Relaxed structures: LiMoS2

In LiMoS2, one S atom in 24 (site 3 of 4) was replaced by N, Cl or Se. All runs used one cell of 48 atoms, in which the atoms and the lattice relaxed.

LiMoS2 (P-1), relaxed in HSE06:
{"group": "P-1", "cell": {"a": 6.242, "b": 6.586, "c": 6.718, "alpha": 61.11, "beta": 89.92, "gamma": 89.75}, "sites": [["Li", "2i", 0.0109, 0.4803, 0.2921], ["Li", "2i", 0.0232, 0.9899, 0.2602], ["Mo", "2i", 0.4958, 0.9413, 0.8095], ["Mo", "2i", 0.4996, 0.5084, 0.7912], ["S", "2i", 0.2272, 0.6551, 0.9319], ["S", "2i", 0.2549, 0.1828, 0.8948], ["S", "2i", 0.2827, 0.1524, 0.4307], ["S", "2i", 0.3025, 0.6786, 0.4086]]}

N substituting for S (site 3 of 4) in LiMoS2 (P-1), 1 in 24, spin-polarized, relaxed in r2SCAN:
48
Lattice="6.2587 6.665 0.0131 6.2447 -3.3165 -5.9283 -6.2141 3.3589 -5.8654" pbc="T T T"
S 4.69 5.876 -11.156
Mo 3.145 4.043 -10.536
Mo 3.059 1.376 -10.438
Li 0.265 1.028 -10.131
Li 6.324 4.28 -10.087
N 1.91 2.548 -9.544
S 1.863 -0.686 -9.363
S 1.875 5.905 -9.361
S 4.559 0.892 -8.43
S 4.583 7.519 -8.428
S 4.402 4.133 -8.299
Li -0.053 5.815 -7.613
Li 6.234 5.82 -7.601
Li 6.171 2.563 -7.432
Li -0.152 2.542 -7.296
Mo 3.138 -0.626 -7.142
Mo -3.124 2.206 -7.127
Mo 3.159 2.296 -7.088
Mo 9.348 2.334 -7.053
Mo 3.139 6.011 -7.132
S 1.613 4.17 -6.561
S 7.848 4.218 -6.526
S 1.438 0.835 -6.351
S -4.557 4.193 -6.394
S 7.654 0.825 -6.334
S 1.428 7.449 -6.312
S 4.841 -0.786 -5.472
S 4.834 5.88 -5.471
S -1.387 5.924 -5.418
S -1.638 2.53 -5.292
S 4.637 2.486 -5.298
Mo 3.14 4.373 -4.764
Mo 9.396 4.377 -4.767
Mo 3.123 0.654 -4.682
Mo 3.143 7.342 -4.663
Li 0.143 4.135 -4.397
Li 6.363 4.128 -4.371
Li 0.023 0.908 -4.232
Li 6.592 0.581 -4.022
S 1.873 2.542 -3.483
S 1.705 -0.864 -3.405
S 1.75 5.805 -3.372
S 4.494 4.221 -2.515
S 4.373 0.757 -2.424
S 4.395 7.471 -2.394
Li -0.009 2.432 -1.67
Li 6.109 5.873 -1.48
Mo 3.115 2.684 -1.2

N substituting for S (site 3 of 4) in LiMoS2 (P-1), 1 in 24, spin-polarized, relaxed in PBEsol:
48
Lattice="6.1969 6.5838 0.0009 6.1741 -3.2571 -5.8499 -6.1516 3.3276 -5.8124" pbc="T T T"
S 4.648 5.817 -11.025
Mo 3.049 1.304 -10.388
Mo 3.11 3.988 -10.408
Li 0.301 1.088 -9.985
Li 6.252 4.235 -9.959
N 1.929 2.515 -9.384
S 1.859 -0.66 -9.263
S 1.87 5.855 -9.269
S 4.504 7.476 -8.361
S 4.512 0.901 -8.347
S 4.346 4.106 -8.217
Li -0.059 5.777 -7.564
Li 6.157 5.777 -7.542
Li -0.119 2.53 -7.268
Li 6.092 2.542 -7.341
Mo 3.099 -0.602 -7.072
Mo 3.103 5.966 -7.073
Mo -3.098 2.234 -7.007
Mo 3.095 2.301 -7.037
Mo 9.237 2.331 -6.964
S 1.574 4.155 -6.511
S 7.745 4.191 -6.467
S 1.395 0.838 -6.28
S 7.553 0.824 -6.24
S 1.4 7.384 -6.241
S 4.795 -0.764 -5.41
S 4.799 5.828 -5.429
S -1.359 5.851 -5.398
S 4.593 2.461 -5.253
S -1.602 2.512 -5.212
Mo 3.11 4.327 -4.726
Mo 9.295 4.329 -4.716
Mo 3.08 0.665 -4.624
Mo 3.108 7.268 -4.604
Li 0.146 4.109 -4.352
Li 6.293 4.09 -4.333
Li 0.037 0.884 -4.155
Li 6.535 0.566 -3.957
S 1.867 2.53 -3.455
S 1.693 -0.846 -3.333
S 1.74 5.735 -3.319
S 4.434 4.18 -2.522
S 4.304 0.758 -2.399
S 4.33 7.373 -2.38
Li -0.028 2.432 -1.68
Li 6.043 5.8 -1.474
Mo 3.076 2.649 -1.213
S 1.592 0.838 -0.563

N substituting for S (site 3 of 4) in LiMoS2 (P-1), 1 in 24, spin-polarized, relaxed in r2SCAN+rVV10:
48
Lattice="6.2211 6.6465 0.0168 6.2008 -3.3046 -5.9002 -6.1791 3.3485 -5.8478" pbc="T T T"
S 4.665 5.86 -11.109
Mo 3.117 4.032 -10.487
Mo 3.035 1.368 -10.392
Li 0.251 1.028 -10.086
Li 6.276 4.268 -10.034
N 1.889 2.541 -9.48
S 1.841 -0.685 -9.325
S 1.85 5.891 -9.322
S 4.539 0.887 -8.398
S 4.558 7.501 -8.398
S 4.379 4.125 -8.267
Li -0.054 5.8 -7.59
Li 6.192 5.804 -7.574
Li 6.13 2.556 -7.401
Li -0.133 2.535 -7.298
Mo 3.113 -0.625 -7.114
Mo -3.11 2.203 -7.101
Mo 3.13 2.292 -7.068
Mo 3.116 5.996 -7.104
Mo 9.283 2.33 -7.017
S 1.588 4.162 -6.536
S 7.782 4.207 -6.494
S -4.546 4.181 -6.369
S 1.41 0.833 -6.327
S 7.588 0.824 -6.298
S 1.403 7.431 -6.285
S 4.818 -0.784 -5.448
S -1.37 5.906 -5.398
S 4.814 5.865 -5.448
S -1.62 2.527 -5.274
S 4.616 2.479 -5.28
Mo 3.099 0.655 -4.663
Mo 3.119 4.361 -4.744
Mo 9.334 4.365 -4.741
Mo 3.122 7.323 -4.642
Li 0.136 4.122 -4.381
Li 6.313 4.118 -4.349
Li 0.018 0.908 -4.209
Li 6.531 0.584 -3.997
S 1.854 2.536 -3.467
S 1.68 -0.858 -3.386
S 1.73 5.788 -3.353
S 4.472 4.209 -2.506
S 4.349 0.757 -2.414
S 4.374 7.448 -2.384
Li -0.008 2.425 -1.672
Li 6.079 5.858 -1.475
Mo 3.094 2.676 -1.193

N substituting for S (site 3 of 4) in LiMoS2 (P-1), 1 in 24, spin-polarized, relaxed in HSE06:
48
Lattice="6.2403 6.6232 0.0135 6.2304 -3.2999 -5.893 -6.1908 3.3327 -5.8158" pbc="T T T"
S 4.682 5.831 -11.069
Mo 3.148 4.013 -10.462
Mo 3.064 1.365 -10.355
Li 0.28 1.012 -10.054
Li 6.317 4.246 -10.007
N 1.925 2.52 -9.473
S 1.881 -0.686 -9.3
S 1.892 5.867 -9.295
S 4.555 0.871 -8.376
S 4.566 7.466 -8.369
S 4.382 4.1 -8.235
Li -0.052 5.77 -7.56
Li 6.213 5.776 -7.553
Li 6.148 2.544 -7.383
Li -0.166 2.524 -7.231
Mo 3.134 -0.63 -7.093
Mo -3.119 2.188 -7.076
Mo 3.132 5.969 -7.076
Mo 3.148 2.263 -7.05
Mo 9.322 2.31 -7.005
S 1.615 4.137 -6.515
S 7.834 4.187 -6.489
S 1.438 0.815 -6.308
S 7.638 0.812 -6.289
S -4.531 4.165 -6.339
S 1.428 7.393 -6.261
S 4.83 -0.783 -5.44
S 4.82 5.846 -5.43
S -1.379 5.889 -5.37
S 4.622 2.463 -5.265
S -1.636 2.515 -5.247
Mo 3.12 0.644 -4.657
Mo 3.136 4.348 -4.722
Mo 9.375 4.35 -4.743
Mo 3.136 7.296 -4.624
Li 0.162 4.102 -4.364
Li 6.355 4.096 -4.345
Li 0.027 0.904 -4.199
Li 6.596 0.576 -3.985
S 1.887 2.523 -3.46
S 1.708 -0.861 -3.387
S 1.752 5.766 -3.336
S 4.474 4.193 -2.501
S 4.345 0.751 -2.407
S 4.371 7.419 -2.371
Li -0.007 2.41 -1.661
Li 6.081 5.833 -1.47
Mo 3.106 2.668 -1.187

Cl substituting for S (site 3 of 4) in LiMoS2 (P-1), 1 in 24, relaxed in r2SCAN:
48
Lattice="6.2918 6.6283 -0.0089 6.2826 -3.2838 -5.9644 -6.2502 3.3628 -5.9202" pbc="T T T"
S 4.732 5.841 -11.283
Mo 3.202 4.093 -10.662
Li 0.142 0.784 -10.379
Li 6.389 4.207 -10.185
S 1.884 -0.713 -9.452
S 1.897 5.906 -9.443
Cl 1.588 2.526 -9.344
S 4.516 0.93 -8.513
S 4.565 7.555 -8.497
S 4.398 4.141 -8.379
Li 6.238 5.833 -7.674
Li -0.029 5.839 -7.629
Li 6.188 2.561 -7.519
Li -0.166 2.597 -7.411
Mo 3.155 -0.597 -7.185
Mo 3.169 6.032 -7.18
Mo 3.172 2.327 -7.066
Mo 9.422 2.336 -7.119
Mo -3.134 2.352 -7.077
S 1.642 4.2 -6.557
S 7.905 4.208 -6.577
S 1.458 0.849 -6.351
S 7.735 0.84 -6.378
S 1.471 7.479 -6.346
S 4.865 -0.773 -5.54
S -1.396 5.871 -5.504
S 4.88 5.873 -5.533
S -1.552 2.494 -5.334
S 4.694 2.498 -5.329
Mo -3.045 4.293 -4.824
Mo 9.471 4.344 -4.822
Mo 3.192 4.372 -4.797
Mo 3.16 0.661 -4.702
Mo 3.184 7.326 -4.705
Li 0.178 4.158 -4.412
Li 6.441 4.158 -4.404
Li 6.309 0.951 -4.256
Li 0.088 0.872 -4.207
S 1.905 2.552 -3.511
S 1.785 -0.862 -3.401
S 1.8 5.786 -3.391
S 4.539 4.203 -2.556
S 4.42 0.798 -2.444
S 4.429 7.44 -2.434
Li -0.036 2.482 -1.716
Li 6.166 5.831 -1.559
Mo 3.16 2.671 -1.242
S 1.603 0.848 -0.617

Cl substituting for S (site 3 of 4) in LiMoS2 (P-1), 1 in 24, relaxed in PBEsol:
48
Lattice="6.2286 6.5558 -0.0157 6.2223 -3.2442 -5.9092 -6.1828 3.3277 -5.8607" pbc="T T T"
S 4.702 5.771 -11.168
Mo 3.175 4.039 -10.549
Li 0.146 0.782 -10.281
Li 6.335 4.163 -10.071
S 1.891 -0.696 -9.363
S 1.905 5.843 -9.357
Cl 1.623 2.496 -9.234
S 4.47 0.93 -8.453
S 4.517 7.484 -8.441
S 4.348 4.101 -8.303
Li -0.021 5.783 -7.581
Li 6.176 5.779 -7.618
Li 6.127 2.534 -7.447
Li -0.161 2.574 -7.332
Mo 3.125 -0.589 -7.129
Mo 9.324 2.319 -7.055
Mo 3.14 5.969 -7.127
Mo -3.101 2.337 -7.008
Mo 3.134 2.315 -7.005
S 1.613 4.165 -6.506
S 7.815 4.169 -6.531
S 1.431 0.842 -6.286
S 7.647 0.828 -6.315
S 1.446 7.4 -6.284
S 4.832 -0.762 -5.494
S -1.36 5.81 -5.463
S 4.847 5.814 -5.492
S -1.524 2.469 -5.269
S 4.661 2.469 -5.275
Mo -3.011 4.259 -4.772
Mo 3.167 4.319 -4.756
Mo 9.382 4.288 -4.784
Mo 3.131 0.659 -4.65
Mo 3.155 7.253 -4.654
Li 0.18 4.115 -4.366
Li 6.377 4.116 -4.373
Li 0.092 0.855 -4.152
Li 6.248 0.934 -4.21
S 1.907 2.528 -3.479
S 1.778 -0.858 -3.349
S 1.793 5.721 -3.343
S 4.485 4.162 -2.556
S 4.359 0.788 -2.425
S 4.366 7.356 -2.416
Li -0.042 2.462 -1.717
Li 6.105 5.764 -1.549
Mo 3.126 2.638 -1.244
S 1.573 0.846 -0.622

Cl substituting for S (site 3 of 4) in LiMoS2 (P-1), 1 in 24, relaxed in r2SCAN+rVV10:
48
Lattice="6.2552 6.6085 -0.0086 6.2444 -3.2726 -5.9432 -6.213 3.3516 -5.9002" pbc="T T T"
S 4.714 5.822 -11.242
Mo 3.183 4.077 -10.623
Li 0.138 0.786 -10.34
Li 6.347 4.196 -10.139
S 1.867 -0.709 -9.418
S 1.881 5.887 -9.41
Cl 1.579 2.517 -9.302
S 4.498 0.928 -8.488
S 4.547 7.535 -8.472
S 4.38 4.13 -8.351
Li 6.203 5.816 -7.653
Li -0.025 5.821 -7.613
Li 6.155 2.554 -7.493
Li -0.157 2.59 -7.385
Mo 3.135 -0.595 -7.162
Mo 3.151 6.015 -7.157
Mo -3.116 2.346 -7.052
Mo 9.364 2.33 -7.093
Mo 3.15 2.323 -7.045
S 7.846 4.196 -6.555
S 1.619 4.19 -6.535
S 7.675 0.837 -6.354
S 1.436 0.847 -6.33
S 1.45 7.457 -6.325
S 4.848 -0.771 -5.52
S -1.372 5.851 -5.488
S 4.863 5.854 -5.514
S -1.532 2.486 -5.314
S 4.678 2.491 -5.311
Mo -3.026 4.282 -4.806
Mo 9.415 4.33 -4.805
Mo 3.173 4.358 -4.78
Mo 3.141 0.661 -4.685
Mo 3.165 7.304 -4.687
Li 0.171 4.144 -4.392
Li 6.397 4.146 -4.389
Li 0.085 0.868 -4.185
Li 6.27 0.947 -4.235
S 1.888 2.545 -3.498
S 1.766 -0.859 -3.385
S 1.781 5.768 -3.376
S 4.52 4.19 -2.551
S 4.399 0.796 -2.437
S 4.409 7.417 -2.426
Li -0.035 2.475 -1.719
Li 6.136 5.814 -1.555
Mo 3.14 2.662 -1.238
S 1.58 0.847 -0.614

Cl substituting for S (site 3 of 4) in LiMoS2 (P-1), 1 in 24, relaxed in HSE06:
48
Lattice="6.2734 6.5731 -0.0155 6.2677 -3.2537 -5.9225 -6.228 3.337 -5.8737" pbc="T T T"
S 4.721 5.795 -11.198
Mo 3.198 4.062 -10.583
Li 0.164 0.773 -10.309
Li 6.381 4.17 -10.107
S 1.902 -0.704 -9.385
S 1.916 5.868 -9.378
Cl 1.609 2.503 -9.268
S 4.499 0.925 -8.459
S 4.544 7.5 -8.447
S 4.378 4.11 -8.315
Li -0.037 5.797 -7.578
Li 6.217 5.792 -7.633
Li 6.164 2.543 -7.469
Li -0.175 2.581 -7.353
Mo 3.149 -0.585 -7.133
Mo 9.396 2.318 -7.066
Mo 3.164 5.992 -7.131
Mo -3.122 2.33 -7.014
Mo 3.162 2.309 -7.012
S 1.644 4.174 -6.519
S 7.889 4.179 -6.542
S 1.458 0.841 -6.299
S 7.715 0.836 -6.329
S 1.471 7.416 -6.297
S 4.855 -0.762 -5.506
S -1.391 5.825 -5.467
S 4.871 5.827 -5.503
S -1.544 2.469 -5.29
S 4.681 2.476 -5.285
Mo -3.035 4.255 -4.796
Mo 3.189 4.339 -4.775
Mo 9.448 4.315 -4.803
Mo 3.156 0.654 -4.671
Mo 3.179 7.259 -4.675
Li 0.188 4.125 -4.38
Li 6.437 4.125 -4.374
Li 0.101 0.864 -4.168
Li 6.303 0.949 -4.218
S 1.92 2.537 -3.494
S 1.794 -0.857 -3.369
S 1.808 5.734 -3.365
S 4.513 4.174 -2.55
S 4.389 0.79 -2.423
S 4.402 7.376 -2.418
Li -0.042 2.466 -1.713
Li 6.135 5.785 -1.554
Mo 3.149 2.658 -1.236
S 1.602 0.844 -0.625

Se substituting for S (site 3 of 4) in LiMoS2 (P-1), 1 in 24, relaxed in r2SCAN:
48
Lattice="6.3046 6.6566 0.0016 6.2657 -3.2786 -5.9448 -6.2665 3.3712 -5.9437" pbc="T T T"
S 4.707 5.884 -11.279
Mo 3.164 4.067 -10.664
Li 0.097 0.806 -10.401
Li 6.356 4.241 -10.165
S 1.89 -0.72 -9.463
S 1.918 5.957 -9.461
Se 1.677 2.523 -9.315
S 4.51 0.95 -8.495
S 4.545 7.591 -8.491
S 4.404 4.173 -8.378
Li -0.03 5.869 -7.661
Li 6.245 5.874 -7.667
Li 6.149 2.592 -7.485
Li -0.18 2.589 -7.419
Mo 3.139 -0.583 -7.183
Mo 3.165 6.068 -7.184
Mo -3.15 2.354 -7.086
Mo 3.131 2.357 -7.059
Mo 9.412 2.365 -7.093
S 7.903 4.245 -6.562
S 1.624 4.239 -6.545
S 7.721 0.868 -6.363
S 1.465 7.509 -6.353
S 1.443 0.855 -6.339
S 4.848 -0.759 -5.541
S -1.407 5.888 -5.537
S 4.874 5.891 -5.534
S -1.587 2.494 -5.322
S 4.699 2.515 -5.313
Mo -3.09 4.372 -4.821
Mo 3.187 4.392 -4.795
Mo 9.464 4.396 -4.803
Mo 3.152 0.678 -4.695
Mo 3.171 7.328 -4.702
Li 0.153 4.163 -4.395
Li 6.441 4.173 -4.404
Li 6.295 0.948 -4.252
Li 0.07 0.873 -4.215
S 1.902 2.575 -3.509
S 1.769 -0.85 -3.393
S 1.791 5.804 -3.392
S 4.54 4.226 -2.549
S 4.396 0.805 -2.427
S 4.428 7.459 -2.433
Li -0.048 2.504 -1.723
Li 6.172 5.866 -1.548
Mo 3.155 2.699 -1.246
S 1.612 0.865 -0.629

Se substituting for S (site 3 of 4) in LiMoS2 (P-1), 1 in 24, relaxed in PBEsol:
48
Lattice="6.2384 6.5918 -0.0076 6.2003 -3.2389 -5.889 -6.1937 3.3399 -5.8854" pbc="T T T"
S 4.678 5.828 -11.165
Mo 3.139 4.036 -10.557
Li 0.107 0.806 -10.306
Li 6.299 4.201 -10.059
S 1.898 -0.701 -9.372
S 1.928 5.907 -9.376
Se 1.668 2.499 -9.207
S 4.453 0.957 -8.44
S 4.493 7.529 -8.441
S 4.338 4.136 -8.304
Li -0.026 5.823 -7.609
Li 6.181 5.832 -7.619
Li 6.083 2.572 -7.417
Li -0.179 2.566 -7.344
Mo 3.108 -0.571 -7.126
Mo 3.135 6.012 -7.132
Mo -3.114 2.341 -7.017
Mo 3.099 2.348 -6.992
Mo 9.31 2.357 -7.031
S 1.598 4.207 -6.5
S 7.809 4.217 -6.52
S 1.415 0.853 -6.27
S 7.624 0.867 -6.299
S 1.438 7.439 -6.291
S 4.819 -0.745 -5.499
S -1.369 5.833 -5.497
S 4.844 5.838 -5.497
S -1.554 2.467 -5.255
S 4.665 2.491 -5.251
Mo -3.048 4.325 -4.778
Mo 3.162 4.346 -4.756
Mo 9.373 4.351 -4.768
Mo 3.143 7.26 -4.654
Mo 3.124 0.676 -4.642
Li 0.16 4.127 -4.358
Li 6.381 4.14 -4.37
Li 0.077 0.859 -4.158
Li 6.234 0.938 -4.201
S 1.907 2.554 -3.479
S 1.765 -0.846 -3.338
S 1.786 5.742 -3.342
S 4.482 4.194 -2.553
S 4.33 0.797 -2.406
S 4.361 7.386 -2.419
Li -0.05 2.49 -1.726
Li 6.104 5.808 -1.54
Mo 3.121 2.673 -1.248
S 1.583 0.863 -0.639

Se substituting for S (site 3 of 4) in LiMoS2 (P-1), 1 in 24, relaxed in r2SCAN+rVV10:
48
Lattice="6.2655 6.6371 0.0002 6.2264 -3.2672 -5.9229 -6.2285 3.3633 -5.9252" pbc="T T T"
S 4.688 5.869 -11.242
Mo 3.145 4.06 -10.628
Li 0.092 0.806 -10.362
Li 6.312 4.233 -10.122
S 1.873 -0.715 -9.43
S 1.902 5.942 -9.43
Se 1.658 2.52 -9.281
S 4.488 0.949 -8.47
S 4.524 7.571 -8.469
S 4.379 4.164 -8.35
Li 6.209 5.858 -7.652
Li -0.028 5.853 -7.647
Li 6.116 2.587 -7.463
Li -0.175 2.584 -7.394
Mo 3.117 -0.58 -7.158
Mo 3.142 6.051 -7.161
Mo -3.131 2.35 -7.062
Mo 9.352 2.361 -7.067
Mo 3.11 2.354 -7.035
S 1.6 4.23 -6.524
S 7.84 4.236 -6.539
S 1.419 0.854 -6.315
S 7.658 0.868 -6.339
S 1.44 7.49 -6.332
S 4.833 -0.755 -5.523
S -1.384 5.872 -5.523
S 4.858 5.875 -5.519
S -1.566 2.489 -5.304
S 4.681 2.51 -5.296
Mo -3.071 4.36 -4.807
Mo 3.167 4.38 -4.781
Mo 9.406 4.384 -4.787
Mo 3.134 0.679 -4.679
Mo 3.152 7.309 -4.688
Li 0.146 4.152 -4.377
Li 6.395 4.162 -4.385
Li 0.066 0.872 -4.191
Li 6.255 0.948 -4.228
S 1.885 2.569 -3.498
S 1.751 -0.846 -3.376
S 1.771 5.789 -3.377
S 4.518 4.214 -2.546
S 4.373 0.802 -2.418
S 4.404 7.438 -2.426
Li -0.045 2.497 -1.727
Li 6.139 5.85 -1.547
Mo 3.133 2.69 -1.243
S 1.59 0.863 -0.626
